Relaxed structures: LaCu5

In LaCu5, every Cu atom was replaced by Fe, Pd or Ir. Each began in the structure of LaCu5, and the atoms and the lattice relaxed within its symmetry.

LaCu5 (P6/mmm), relaxed in revTPSS (VASP):
{"group": "P6/mmm", "cell": {"a": 5.084, "c": 4.049}, "sites": [["Cu", "2c", "1/3", "2/3", 0], ["Cu", "3g", 0, 0.5, 0.5], ["La", "1a", 0, 0, 0]]}

LaCu5 (P6/mmm), relaxed in vdW-DF-C09 (SIESTA):
{"group": "P6/mmm", "cell": {"a": 5.094, "c": 4.045}, "sites": [["Cu", "2c", "1/3", "2/3", 0], ["Cu", "3g", 0, 0.5, 0.5], ["La", "1a", 0, 0, 0]]}

LaFe5 (P6/mmm), spin-polarized, relaxed in PBEsol (VASP):
{"group": "P6/mmm", "cell": {"a": 5.028, "c": 3.915}, "sites": [["Fe", "2c", "1/3", "2/3", 0], ["Fe", "3g", 0, 0.5, 0.5], ["La", "1a", 0, 0, 0]]}

LaFe5 (P6/mmm), spin-polarized, relaxed in vdW-DF-C09 (SIESTA):
{"group": "P6/mmm", "cell": {"a": 5.031, "c": 3.913}, "sites": [["Fe", "2c", "1/3", "2/3", 0], ["Fe", "3g", 0, 0.5, 0.5], ["La", "1a", 0, 0, 0]]}

LaPd5 (P6/mmm), relaxed in r2SCAN (VASP):
{"group": "P6/mmm", "cell": {"a": 5.348, "c": 4.474}, "sites": [["La", "1a", 0, 0, 0], ["Pd", "2c", "1/3", "2/3", 0], ["Pd", "3g", 0, 0.5, 0.5]]}

LaPd5 (P6/mmm), relaxed in revTPSS (VASP):
{"group": "P6/mmm", "cell": {"a": 5.314, "c": 4.427}, "sites": [["La", "1a", 0, 0, 0], ["Pd", "2c", "1/3", "2/3", 0], ["Pd", "3g", 0, 0.5, 0.5]]}

LaPd5 (P6/mmm), relaxed in vdW-DF-C09 (SIESTA):
{"group": "P6/mmm", "cell": {"a": 5.303, "c": 4.416}, "sites": [["La", "1a", 0, 0, 0], ["Pd", "2c", "1/3", "2/3", 0], ["Pd", "3g", 0, 0.5, 0.5]]}

LaIr5 (P6/mmm), unstable to distortion according to a learned potential, relaxed in r2SCAN (VASP):
{"group": "P6/mmm", "cell": {"a": 5.358, "c": 4.313}, "sites": [["Ir", "2c", "1/3", "2/3", 0], ["Ir", "3g", 0, 0.5, 0.5], ["La", "1a", 0, 0, 0]]}

LaIr5 (P6/mmm), unstable to distortion according to a learned potential, relaxed in revTPSS (VASP):
{"group": "P6/mmm", "cell": {"a": 5.317, "c": 4.293}, "sites": [["Ir", "2c", "1/3", "2/3", 0], ["Ir", "3g", 0, 0.5, 0.5], ["La", "1a", 0, 0, 0]]}

LaIr5 (P6/mmm), unstable to distortion according to a learned potential, relaxed in vdW-DF-C09 (SIESTA):
{"group": "P6/mmm", "cell": {"a": 5.32, "c": 4.288}, "sites": [["Ir", "2c", "1/3", "2/3", 0], ["Ir", "3g", 0, 0.5, 0.5], ["La", "1a", 0, 0, 0]]}

LaIr5 (P6/mmm), held on the lattice of LaCu5, relaxed in r2SCAN (VASP):
{"group": "P6/mmm", "cell": {"a": 5.145, "c": 4.075}, "sites": [["Ir", "2c", "1/3", "2/3", 0], ["Ir", "3g", 0, 0.5, 0.5], ["La", "1a", 0, 0, 0]]}

LaIr5 (P6/mmm), held on the lattice of LaCu5, relaxed in PBEsol (VASP):
{"group": "P6/mmm", "cell": {"a": 5.095, "c": 4.058}, "sites": [["Ir", "2c", "1/3", "2/3", 0], ["Ir", "3g", 0, 0.5, 0.5], ["La", "1a", 0, 0, 0]]}

LaIr5 (P6/mmm), held on the lattice of LaCu5, relaxed in revTPSS (VASP):
{"group": "P6/mmm", "cell": {"a": 5.084, "c": 4.049}, "sites": [["Ir", "2c", "1/3", "2/3", 0], ["Ir", "3g", 0, 0.5, 0.5], ["La", "1a", 0, 0, 0]]}

LaIr5 (P6/mmm), held on the lattice of LaCu5, relaxed in vdW-DF-C09 (SIESTA):
{"group": "P6/mmm", "cell": {"a": 5.093, "c": 4.045}, "sites": [["Ir", "2c", "1/3", "2/3", 0], ["Ir", "3g", 0, 0.5, 0.5], ["La", "1a", 0, 0, 0]]}
